Zr8Co2NiPd (P422)

Zr8Co2NiPd was derived from Zr4CoNi (I422) by replacing 50% of the Ni by Pd in an ordered pattern.

The geometry is from r2SCAN (our DFT code, 500 eV cutoff) under symmetry constraints. Values from the hybrid HSE06 (our DFT code) and PBEsol (our DFT code) follow a separate relaxation.

Computing times, on virtual CPUs of a shared AMD EPYC server
Method | k-points | One run
r2SCAN (our DFT code) | 6×5×5 | 1.7 min on 1 CPU
PBEsol (our DFT code) | 6×5×5 | 60 s on 1 CPU
mBEEF (VASP) | 6×5×5 | not given
r2SCAN (our DFT code, second run) | 6×5×5 | 73 s on 1 CPU
HSE06 (our DFT code) | 6×5×5 | 1.9 min on 8 CPUs
One run is the wall time to compute the 12-atom cell from scratch, at fixed geometry with those k-points, plus any analysis of its bands, orbitals and charges, which differs between methods.

The properties listed below are for a state with no moment on Co or Ni. HSE06 tends to make a metal's bands too wide and its moments too large, so a GGA is often nearer to measurement. The density of states is a broadened average over interpolated bands, and can be 20% or more from the value at the Fermi level itself.

data_Zr8Co2NiPd
_symmetry_space_group_name_H-M 'P422'
_symmetry_Int_Tables_number 89
_cell_length_a 6.444
_cell_length_b 6.444
_cell_length_c 5.404
_cell_angle_alpha 90
_cell_angle_beta 90
_cell_angle_gamma 90
loop_
_atom_site_label
_atom_site_fract_x
_atom_site_fract_y
_atom_site_fract_z
Co1 0 0 0
Co2 0.5 0.5 0.5
Pd1 0 0 0.5
Ni1 0.5 0.5 0
Zr1 0.3386 0.17 0.2441

Formation energy (eV/atom): r2SCAN gives −0.276, HSE06 gives −0.197, PBEsol gives −0.346
Volume per atom (Å³): r2SCAN gives 18.70, HSE06 gives 18.64, PBEsol gives 18.09
Bulk modulus (GPa): PBEsol gives 132
Density of states within 0.4 eV of E_F (states/eV per atom): r2SCAN gives 1.16, HSE06 gives 0.85, PBEsol gives 1.20
Shear modulus (GPa): PBEsol gives 26
Debye temperature from elasticity (K): PBEsol gives 234

It has no band gap in r2SCAN. It has none in HSE06 either.

At 0 K, r2SCAN finds no imaginary vibration at the zone centre, though HSE06 finds almost no stiffness against one strain. Its r2SCAN energy of mixing from Zr4CoNi and Zr4CoPd in the I422 structure is −5 meV/atom.